Relaxed structures: PdCoNiAuIn6

Biaxial strain was applied to PdCoNiAuIn6 in the (001) plane. Positive strain is tensile. Indices refer to the conventional cell of the ordered crystal (Pm). The atoms and the rest of the lattice relaxed, so that the only stress is the imposed one.

PdCoNiAuIn6 (Pm), -3% biaxial strain in the (001) plane, relaxed in r2SCAN (VASP):
{"group": "Pm", "cell": {"a": 5.331, "b": 4.367, "c": 8.081, "beta": 90.97}, "sites": [["Au", "1a", 0.8294, 0, 0.6663], ["Co", "1b", 0.1332, 0.5, 0.8349], ["In", "1a", 0.0148, 0, 0.0012], ["In", "1a", 0.3361, 0, 0.677], ["In", "1a", 0.6544, 0, 0.3199], ["In", "1b", 0.0203, 0.5, 0.4974], ["In", "1b", 0.359, 0.5, 0.1574], ["In", "1b", 0.6335, 0.5, 0.8534], ["Ni", "1b", 0.8622, 0.5, 0.1644], ["Pd", "1a", 0.1571, 0, 0.3282]]}

PdCoNiAuIn6 (Pm), -3% biaxial strain in the (001) plane, relaxed in PBEsol (VASP):
{"group": "Pm", "cell": {"a": 5.295, "b": 4.34, "c": 8.033, "beta": 90.96}, "sites": [["Au", "1a", 0.8325, 0, 0.6679], ["Co", "1b", 0.1313, 0.5, 0.8339], ["In", "1a", 0.0149, 0, 0.0013], ["In", "1a", 0.3384, 0, 0.6749], ["In", "1a", 0.6535, 0, 0.3208], ["In", "1b", 0.019, 0.5, 0.4973], ["In", "1b", 0.3594, 0.5, 0.1574], ["In", "1b", 0.632, 0.5, 0.8537], ["Ni", "1b", 0.8632, 0.5, 0.165], ["Pd", "1a", 0.1558, 0, 0.3278]]}

PdCoNiAuIn6 (Pm), -1.5% biaxial strain in the (001) plane, relaxed in r2SCAN (VASP):
{"group": "Pm", "cell": {"a": 5.413, "b": 4.435, "c": 7.928, "beta": 91.01}, "sites": [["Au", "1a", 0.8268, 0, 0.6636], ["Co", "1b", 0.1346, 0.5, 0.8364], ["In", "1a", 0.0144, 0, 0.0011], ["In", "1a", 0.3351, 0, 0.6801], ["In", "1a", 0.655, 0, 0.3152], ["In", "1b", 0.0199, 0.5, 0.498], ["In", "1b", 0.3574, 0.5, 0.1598], ["In", "1b", 0.6354, 0.5, 0.8508], ["Ni", "1b", 0.8626, 0.5, 0.1633], ["Pd", "1a", 0.1588, 0, 0.3316]]}

PdCoNiAuIn6 (Pm), -1.5% biaxial strain in the (001) plane, relaxed in PBEsol (VASP):
{"group": "Pm", "cell": {"a": 5.377, "b": 4.407, "c": 7.879, "beta": 91.04}, "sites": [["Au", "1a", 0.8299, 0, 0.6645], ["Co", "1b", 0.1327, 0.5, 0.8358], ["In", "1a", 0.0143, 0, 0.0013], ["In", "1a", 0.3372, 0, 0.679], ["In", "1a", 0.654, 0, 0.3159], ["In", "1b", 0.0191, 0.5, 0.4978], ["In", "1b", 0.3578, 0.5, 0.1599], ["In", "1b", 0.6342, 0.5, 0.8508], ["Ni", "1b", 0.8635, 0.5, 0.1637], ["Pd", "1a", 0.1573, 0, 0.3315]]}

PdCoNiAuIn6 (Pm), +1.5% biaxial strain in the (001) plane, relaxed in r2SCAN (VASP):
{"group": "Pm", "cell": {"a": 5.578, "b": 4.57, "c": 7.704, "beta": 90.76}, "sites": [["Au", "1a", 0.8229, 0, 0.6591], ["Co", "1b", 0.1372, 0.5, 0.8394], ["In", "1a", 0.013, 0, 0.001], ["In", "1a", 0.3346, 0, 0.6853], ["In", "1a", 0.6541, 0, 0.3085], ["In", "1b", 0.0209, 0.5, 0.4993], ["In", "1b", 0.3539, 0.5, 0.1634], ["In", "1b", 0.6392, 0.5, 0.8462], ["Ni", "1b", 0.8637, 0.5, 0.1611], ["Pd", "1a", 0.1604, 0, 0.3368]]}

PdCoNiAuIn6 (Pm), +1.5% biaxial strain in the (001) plane, relaxed in PBEsol (VASP):
{"group": "Pm", "cell": {"a": 5.541, "b": 4.541, "c": 7.652, "beta": 90.79}, "sites": [["Au", "1a", 0.8265, 0, 0.6593], ["Co", "1b", 0.1352, 0.5, 0.8392], ["In", "1a", 0.0127, 0, 0.0011], ["In", "1a", 0.337, 0, 0.6849], ["In", "1a", 0.6528, 0, 0.3088], ["In", "1b", 0.02, 0.5, 0.499], ["In", "1b", 0.3542, 0.5, 0.1634], ["In", "1b", 0.6383, 0.5, 0.8459], ["Ni", "1b", 0.8646, 0.5, 0.1613], ["Pd", "1a", 0.1586, 0, 0.337]]}

PdCoNiAuIn6 (Pm), +3% biaxial strain in the (001) plane, relaxed in r2SCAN (VASP):
{"group": "Pm", "cell": {"a": 5.661, "b": 4.638, "c": 7.614, "beta": 90.59}, "sites": [["Au", "1a", 0.8208, 0, 0.6572], ["Co", "1b", 0.1383, 0.5, 0.841], ["In", "1a", 0.0124, 0, 0.0008], ["In", "1a", 0.3347, 0, 0.6872], ["In", "1a", 0.6531, 0, 0.3057], ["In", "1b", 0.0212, 0.5, 0.5], ["In", "1b", 0.3523, 0.5, 0.1648], ["In", "1b", 0.641, 0.5, 0.8444], ["Ni", "1b", 0.8651, 0.5, 0.1599], ["Pd", "1a", 0.1611, 0, 0.3389]]}

PdCoNiAuIn6 (Pm), +3% biaxial strain in the (001) plane, relaxed in PBEsol (VASP):
{"group": "Pm", "cell": {"a": 5.623, "b": 4.609, "c": 7.56, "beta": 90.61}, "sites": [["Au", "1a", 0.8248, 0, 0.6574], ["Co", "1b", 0.1361, 0.5, 0.8409], ["In", "1a", 0.0124, 0, 0.0009], ["In", "1a", 0.3373, 0, 0.6867], ["In", "1a", 0.6518, 0, 0.3059], ["In", "1b", 0.02, 0.5, 0.4997], ["In", "1b", 0.3526, 0.5, 0.165], ["In", "1b", 0.64, 0.5, 0.844], ["Ni", "1b", 0.8659, 0.5, 0.1601], ["Pd", "1a", 0.1591, 0, 0.3393]]}

PdCoNiAuIn6 (Pm), +3% biaxial strain in the (001) plane, other dimensions held, relaxed in r2SCAN (VASP):
{"group": "Pm", "cell": {"a": 5.66, "b": 4.638, "c": 7.806, "beta": 90.94}, "sites": [["Au", "1a", 0.82, 0, 0.6582], ["Co", "1b", 0.1372, 0.5, 0.8403], ["In", "1a", 0.0139, 0, 0.0006], ["In", "1a", 0.3324, 0, 0.6857], ["In", "1a", 0.6546, 0, 0.308], ["In", "1b", 0.0224, 0.5, 0.4998], ["In", "1b", 0.3524, 0.5, 0.1632], ["In", "1b", 0.6413, 0.5, 0.8469], ["Ni", "1b", 0.8662, 0.5, 0.1604], ["Pd", "1a", 0.1596, 0, 0.3368]]}

PdCoNiAuIn6 (Pm), +3% biaxial strain in the (001) plane, other dimensions held, relaxed in PBEsol (VASP):
{"group": "Pm", "cell": {"a": 5.623, "b": 4.609, "c": 7.755, "beta": 90.97}, "sites": [["Au", "1a", 0.8248, 0, 0.6589], ["Co", "1b", 0.1345, 0.5, 0.84], ["In", "1a", 0.0139, 0, 0.0008], ["In", "1a", 0.3354, 0, 0.6848], ["In", "1a", 0.6532, 0, 0.3086], ["In", "1b", 0.0209, 0.5, 0.4994], ["In", "1b", 0.3526, 0.5, 0.1633], ["In", "1b", 0.6402, 0.5, 0.8467], ["Ni", "1b", 0.8671, 0.5, 0.1606], ["Pd", "1a", 0.1574, 0, 0.337]]}
